Computed properties of PbGe7 (Pmm2)

PbGe7 was built from SnGe7 (Pmm2; itself made from Ge by substitution) by replacing Sn by Pb.

Method
The geometry is from LDA (GPAW, 550 eV cutoff) under symmetry constraints. Single-point runs followed with LAK (VASP). Values from the machine-learned potential MACE-MPA-0 follow a separate relaxation.

Computing times, on virtual CPUs of a shared server
Method | k-points | One run
LDA (GPAW) | 7×2×4 | 2.1 min on 6 CPUs
LAK (VASP) | 7×2×4 | not given
MACE-MPA-0 | n/a | under 1 s on 1 CPU
One run is the wall time to compute the 16-atom cell from scratch, at fixed geometry with those k-points, plus any analysis of its bands, orbitals and charges, which differs between methods.

The density of states is a broadened average over interpolated bands, and can be 20% or more from the value at the Fermi level itself.

Properties
Property | Method and value
Formation energy (eV/atom) | LDA gives 0.108, MACE-MPA-0 gives 0.101
Volume per atom (Å³) | LDA gives 24.14, MACE-MPA-0 gives 25.42
Bulk modulus (GPa) | MACE-MPA-0 gives 60
Density of states within 0.4 eV of E_F (states/eV per atom) | LDA gives 0.12, LAK gives 0.07
Shear modulus (GPa) | MACE-MPA-0 gives 29

It has no band gap in LDA, and the states at the Fermi level are mainly Ge p and Ge s.

Stability
At 0 K, local-orbital PBE in the program CP2K finds no imaginary vibration at the zone centre. In LDA it is unstable against its elements.

Structure
The crystal is orthorhombic (Pmm2). Its primitive cell in fractional coordinates:
a, b, c = 4.05, 13.422, 7.106 Å; α, β, γ = 90°, 90°, 90°
Ge 0 0.1431 0.9995
Ge 0 0.8569 0.9995
Ge 0.5 0.0915 0.1728
Ge 0.5 0.4102 0.8081
Ge 0.5 0.5898 0.8081
Ge 0.5 0.9085 0.1728
Ge 0.5 0.1558 0.5002
Ge 0.5 0.339 0.4986
Ge 0.5 0.661 0.4986
Ge 0.5 0.8442 0.5002
Ge 0 0.0927 0.6628
Ge 0 0.4079 0.3542
Ge 0 0.5921 0.3542
Ge 0 0.9073 0.6628
Pb 0 0.3406 0.0038
Pb 0 0.6594 0.0038